Relaxed structures: YTa2N4

One point defect at a time was put into YTa2N4: Y vacancy; C interstitial. The perfect cell has 42 atoms. Its lattice was held, and the atoms relaxed.

YTa2N4 (Cmcm), relaxed in r2SCAN:
{"group": "Cmcm", "cell": {"a": 3.114, "b": 10.169, "c": 10.323}, "sites": [["N", "4a", 0, 0, 0], ["N", "4c", 0, 0.4437, 0.25], ["N", "8f", 0, 0.268, 0.6119], ["Ta", "8f", 0, 0.3711, 0.0681], ["Y", "4c", 0, 0.1167, 0.25]]}

YTa2N4 (Cmcm), relaxed in PBEsol:
{"group": "Cmcm", "cell": {"a": 3.096, "b": 10.121, "c": 10.266}, "sites": [["N", "4a", 0, 0, 0], ["N", "4c", 0, 0.4436, 0.25], ["N", "8f", 0, 0.268, 0.6135], ["Ta", "8f", 0, 0.3707, 0.0679], ["Y", "4c", 0, 0.116, 0.25]]}

A neutral Y vacancy in YTa2N4 (Cmcm), 42-atom cell, relaxed in r2SCAN:
{"group": "Amm2", "cell": {"a": 10.323, "b": 9.342, "c": 10.169}, "sites": [["N", "2a", 0, 0, 0.7839], ["N", "2b", 0.5, 0, 0.8879], ["N", "4c", 0.138, 0, 0.0667], ["N", "4c", 0.261, 0, 0.3304], ["N", "4c", 0.3623, 0, 0.6014], ["N", "4d", 0, 0.1676, 0.2693], ["N", "4e", 0.5, 0.1678, 0.3915], ["N", "8f", 0.1434, 0.1692, 0.572], ["N", "8f", 0.2484, 0.1672, 0.8337], ["N", "8f", 0.3637, 0.1642, 0.0972], ["Ta", "4c", 0.1682, 0, 0.6884], ["Ta", "4c", 0.3187, 0, 0.9646], ["Ta", "8f", 0.179, 0.1623, 0.2073], ["Ta", "8f", 0.3192, 0.1654, 0.4647], ["Y", "2b", 0.5, 0, 0.2201], ["Y", "4d", 0, 0.1817, 0.9489], ["Y", "4e", 0.5, 0.1669, 0.7182]]}

A neutral Y vacancy in YTa2N4 (Cmcm), 42-atom cell, relaxed in PBEsol:
{"group": "Amm2", "cell": {"a": 10.266, "b": 9.287, "c": 10.121}, "sites": [["N", "2a", 0, 0, 0.7849], ["N", "2b", 0.5, 0, 0.8876], ["N", "4c", 0.1364, 0, 0.066], ["N", "4c", 0.2613, 0, 0.3301], ["N", "4c", 0.3633, 0, 0.6018], ["N", "4d", 0, 0.1665, 0.2702], ["N", "4e", 0.5, 0.168, 0.3915], ["N", "8f", 0.1421, 0.1693, 0.5715], ["N", "8f", 0.2483, 0.167, 0.8334], ["N", "8f", 0.3651, 0.1643, 0.0976], ["Ta", "4c", 0.1693, 0, 0.6898], ["Ta", "4c", 0.3186, 0, 0.9647], ["Ta", "8f", 0.1794, 0.1626, 0.2067], ["Ta", "8f", 0.3187, 0.1655, 0.4648], ["Y", "2b", 0.5, 0, 0.2208], ["Y", "4d", 0, 0.1812, 0.9483], ["Y", "4e", 0.5, 0.167, 0.7185]]}

A neutral C interstitial in YTa2N4 (Cmcm), 42-atom cell, relaxed in r2SCAN:
43
Lattice="4.6709 5.0846 0 -4.6709 5.0846 0 0 0 10.3226" pbc="T T T"
N 0.036 0.389 0.641
Ta -3.162 3.839 0.643
Ta 3.234 3.839 0.643
Ta 0.036 3.737 0.746
N -1.53 2.485 1.137
N 1.603 2.485 1.137
N 0.036 7.478 1.151
Y -1.525 6.31 2.517
Y 1.598 6.31 2.517
N -3.034 4.526 2.608
N 3.106 4.526 2.608
N 0.036 4.571 2.583
Y 0.036 1.187 2.736
N -1.534 2.416 3.982
N 1.607 2.416 3.982
N 0.036 7.492 3.997
Ta -3.041 3.787 4.393
Ta 0.036 3.83 4.447
Ta 3.113 3.787 4.393
N -4.635 5.12 5.142
N -1.552 5.118 5.14
N 1.625 5.118 5.14
Ta 0.036 6.418 5.85
Ta -3.041 6.438 5.891
Ta 3.113 6.438 5.891
N 0.036 2.741 6.287
N -1.525 7.821 6.304
N 1.597 7.821 6.304
Y 0.036 9.066 7.58
N 0.036 5.644 7.702
N -3.019 5.711 7.672
N 3.091 5.711 7.672
Y -1.528 3.911 7.768
Y 1.6 3.911 7.768
N 0.036 2.742 9.145
N -1.526 7.728 9.135
N 1.599 7.728 9.135
Ta 0.036 6.492 9.528
Ta -3.155 6.381 9.649
Ta 3.227 6.381 9.649
C 0.036 9.882 9.724
N -1.501 5.112 10.31
N 1.573 5.112 10.31

A neutral C interstitial in YTa2N4 (Cmcm), 42-atom cell, relaxed in PBEsol:
43
Lattice="4.6435 5.0604 0 -4.6435 5.0604 0 0 0 10.2656" pbc="T T T"
N 0.036 0.386 0.633
Ta -3.137 3.817 0.643
Ta 3.209 3.817 0.643
Ta 0.036 3.726 0.731
N -1.524 2.467 1.146
N 1.596 2.467 1.146
N 0.036 7.438 1.157
Y -1.516 6.277 2.511
Y 1.588 6.277 2.511
N -3.016 4.505 2.59
N 0.036 4.55 2.567
N 3.088 4.505 2.59
Y 0.036 1.182 2.71
N -1.518 2.402 3.95
N 1.59 2.402 3.95
N 0.036 7.454 3.959
Ta -3.03 3.772 4.379
Ta 0.036 3.8 4.42
Ta 3.102 3.772 4.379
N -4.608 5.094 5.114
N -1.533 5.094 5.112
N 1.605 5.094 5.112
Ta -3.031 6.405 5.85
Ta 0.036 6.397 5.819
Ta 3.103 6.405 5.85
N 0.036 2.73 6.269
N -1.511 7.786 6.279
N 1.583 7.786 6.279
Y 0.036 9.021 7.545
N -2.999 5.684 7.634
N 3.071 5.684 7.634
Y -1.518 3.896 7.72
Y 1.59 3.896 7.72
N 0.036 5.617 7.661
N 0.036 2.733 9.082
N -1.521 7.697 9.071
N 1.593 7.697 9.071
Ta 0.036 6.456 9.486
Ta -3.131 6.356 9.595
Ta 3.203 6.356 9.595
C 0.036 9.831 9.664
N -1.494 5.087 10.252
N 1.566 5.087 10.252
